Relaxed structures: SrPS3

The amount of Sn in SrPS3 was varied, by putting it in place of one P atom in cells of 40 and 20 atoms. In each cell the atoms and the lattice relaxed.

SrPS3 (P21/c), relaxed in HSE06:
{"group": "P2_1/c", "cell": {"a": 6.757, "b": 7.648, "c": 11.447, "beta": 124.34}, "sites": [["P", "4e", 0.1278, 0.1059, 0.5652], ["S", "4e", 0.0865, 0.7039, 0.4405], ["S", "4e", 0.276, 0.1865, 0.4625], ["S", "4e", 0.3603, 0.0031, 0.7579], ["Sr", "4e", 0.2114, 0.6141, 0.7496]]}

SrPS3 (P21/c), relaxed in PBEsol:
{"group": "P2_1/c", "cell": {"a": 6.611, "b": 7.508, "c": 11.269, "beta": 124.25}, "sites": [["P", "4e", 0.1285, 0.109, 0.5662], ["S", "4e", 0.0986, 0.6992, 0.4442], ["S", "4e", 0.2834, 0.1927, 0.463], ["S", "4e", 0.3621, 0.004, 0.7635], ["Sr", "4e", 0.2087, 0.6116, 0.7493]]}

SrPS3 (P21/c), relaxed in r2SCAN:
{"group": "P2_1/c", "cell": {"a": 6.718, "b": 7.631, "c": 11.439, "beta": 124.26}, "sites": [["P", "4e", 0.1285, 0.107, 0.5655], ["S", "4e", 0.0893, 0.7025, 0.4415], ["S", "4e", 0.2794, 0.188, 0.4632], ["S", "4e", 0.3603, 0.0036, 0.7588], ["Sr", "4e", 0.2092, 0.6133, 0.7493]]}

Sn substituting for P in SrPS3 (P21/c), 12.5% Sn, spin-polarized, relaxed in HSE06:
40
Lattice="6.7901 7.6813 -0.0071 -6.8691 7.7511 -0.0332 -6.531 0.0083 9.4647" pbc="T T T"
S -2.189 12.994 0.327
S -2.134 5.22 0.428
S -0.966 1.602 0.56
P 0.452 3.056 0.599
S -0.977 9.319 0.552
P 0.405 10.802 0.589
S 2.672 7.586 2.235
Sr -0.318 6.83 2.322
Sr -7.004 6.909 2.307
S -4.031 7.661 2.252
Sr -3.142 10.628 2.276
Sr -3.085 2.971 2.425
S 0.837 3.88 2.391
S 0.754 11.616 2.389
P 2.982 6.662 3.977
P -3.744 6.912 4.099
S -2.381 13.088 4.055
S -2.332 5.458 4.187
S -7.789 9.276 4.157
S -1.181 9.128 4.356
S 1.372 6.132 5.048
S -5.425 6.322 5.055
S -4.25 10.022 5.249
S -4.468 2.491 5.307
P -2.865 8.549 5.319
Sn -9.603 8.693 5.497
S -7.375 3.922 7.032
S -7.436 11.555 6.996
Sr -3.524 4.778 7.086
Sr -6.31 8.601 7.087
Sr 0.356 8.662 7.087
Sr -3.49 12.463 7.134
S -2.57 7.773 7.154
S -9.163 7.557 7.461
P -7.07 12.388 8.794
S -5.685 13.873 8.775
P -7.013 4.677 8.858
S -5.619 6.152 8.9
S -4.434 2.425 9.074
S -4.455 10.183 9.093

Sn substituting for P in SrPS3 (P21/c), 12.5% Sn, spin-polarized, relaxed in PBEsol:
40
Lattice="6.6297 7.5361 -0.0127 -6.7233 7.6191 -0.0254 -6.3937 0.016 9.3117" pbc="T T T"
S -2.204 12.806 0.313
S -2.139 5.168 0.429
S -1.009 1.542 0.53
S -1.026 9.112 0.494
P 0.438 2.979 0.602
P 0.377 10.584 0.586
S 2.638 7.442 2.144
S -3.936 7.519 2.157
Sr -3.06 10.462 2.248
Sr -0.315 6.729 2.294
Sr -6.885 6.805 2.275
Sr -3.026 2.923 2.393
S 0.802 3.812 2.408
S 0.683 11.398 2.406
P 2.929 6.548 3.925
P -3.677 6.769 4.018
S -2.288 12.818 4.028
S -7.566 9.179 4.101
S -2.243 5.327 4.151
S -1.123 9.013 4.283
S 1.286 5.983 4.969
S -5.37 6.168 4.97
S -4.226 9.884 5.125
S -4.43 2.486 5.183
P -2.822 8.422 5.238
Sn -9.404 8.559 5.426
S -7.268 11.361 6.819
S -7.189 3.868 6.867
Sr -3.476 4.68 6.968
Sr -6.168 8.439 6.973
Sr 0.351 8.471 6.962
Sr -3.445 12.223 6.994
S -2.56 7.648 7.09
S -8.991 7.429 7.421
P -6.932 12.197 8.637
P -6.869 4.624 8.71
S -5.519 13.666 8.661
S -5.451 6.087 8.793
S -4.301 2.334 8.93
S -4.329 9.962 8.951

Sn substituting for P in SrPS3 (P21/c), 12.5% Sn, spin-polarized, relaxed in r2SCAN:
40
Lattice="6.7458 7.6662 -0.0118 -6.8226 7.7344 -0.0275 -6.4949 0.0082 9.4656" pbc="T T T"
S -2.196 12.978 0.32
S -2.14 5.213 0.425
S -0.985 9.289 0.537
S -0.972 1.586 0.555
P 0.455 3.039 0.601
P 0.404 10.77 0.592
S -4.004 7.644 2.245
S 2.666 7.571 2.225
Sr -0.323 6.822 2.32
Sr -6.977 6.897 2.311
Sr -3.104 10.614 2.286
Sr -3.062 2.966 2.426
S 0.83 3.871 2.397
S 0.732 11.584 2.401
P 2.965 6.653 3.982
P -3.728 6.889 4.097
S -2.354 13.05 4.07
S -2.308 5.435 4.193
S -7.712 9.273 4.173
S -1.158 9.12 4.36
S 1.34 6.116 5.043
S -5.414 6.296 5.052
S -4.238 10.012 5.243
S -4.455 2.5 5.291
P -2.848 8.539 5.322
Sn -9.544 8.678 5.497
S -7.324 3.914 7.024
S -7.378 11.542 6.985
Sr -3.515 4.763 7.083
Sr -6.263 8.579 7.091
Sr 0.369 8.628 7.082
Sr -3.487 12.431 7.123
S -2.563 7.76 7.163
S -9.123 7.547 7.478
P -7.03 12.374 8.793
S -5.637 13.857 8.791
P -6.977 4.671 8.857
S -5.577 6.148 8.908
S -4.389 2.404 9.08
S -4.411 10.151 9.102

Sn substituting for P in SrPS3 (P21/c), 25% Sn, spin-polarized, relaxed in HSE06:
20
Lattice="6.9151 -0.0609 0.022 -0.0691 7.7663 -0.0325 0.3148 -0.0432 9.4866" pbc="T T T"
S 4.753 5.182 0.445
S 5.976 1.574 0.582
P 0.457 3.109 0.596
S 2.722 7.581 2.199
Sr 6.623 6.845 2.305
Sr 3.772 2.861 2.372
S 0.857 3.95 2.372
P 3.004 6.701 3.971
S 4.509 5.376 4.118
S 5.97 1.441 4.205
S 1.383 6.2 5.036
S 2.44 2.492 5.324
Sn 4.138 0.911 5.545
Sr 0.482 0.928 7.117
S 6.297 3.786 7.068
Sr 3.38 4.758 7.18
S 4.491 7.547 7.489
S 1.159 6.142 8.825
P 6.703 4.582 8.872
S 2.426 2.419 9.107

Sn substituting for P in SrPS3 (P21/c), 25% Sn, spin-polarized, relaxed in PBEsol (doubtful):
20
Lattice="6.72 -0.0716 0.0185 -0.0805 7.6115 -0.0218 0.3017 -0.0305 9.3458" pbc="T T T"
S 4.546 5.109 0.437
S 5.73 1.485 0.527
P 0.431 3.018 0.591
S 2.643 7.406 2.132
Sr 3.665 2.805 2.335
Sr 6.406 6.709 2.305
S 0.794 3.858 2.39
P 2.918 6.579 3.954
S 5.886 1.481 4.138
S 4.404 5.204 4.115
S 1.259 6.038 4.995
S 2.32 2.503 5.183
Sn 4.014 0.895 5.442
S 6.151 3.733 6.904
Sr 0.494 0.882 6.99
Sr 3.256 4.656 7.058
S 4.331 7.419 7.449
P 6.502 4.521 8.736
S 1.182 6.077 8.749
S 2.4 2.327 8.972

Sn substituting for P in SrPS3 (P21/c), 25% Sn, spin-polarized, relaxed in r2SCAN:
20
Lattice="6.8674 -0.057 0.0206 -0.0643 7.7489 -0.031 0.3107 -0.0412 9.4811" pbc="T T T"
S 4.699 5.181 0.441
S 5.922 1.561 0.572
P 0.458 3.092 0.597
S 2.717 7.565 2.192
Sr 6.571 6.836 2.308
Sr 3.753 2.86 2.371
S 0.846 3.936 2.38
P 2.989 6.691 3.978
S 4.493 5.353 4.129
S 5.958 1.459 4.21
S 1.353 6.181 5.032
S 2.41 2.504 5.303
Sn 4.108 0.914 5.534
Sr 0.492 0.914 7.109
S 6.265 3.791 7.051
Sr 3.346 4.746 7.167
S 4.448 7.541 7.498
S 1.164 6.143 8.834
P 6.653 4.586 8.865
S 2.429 2.401 9.104
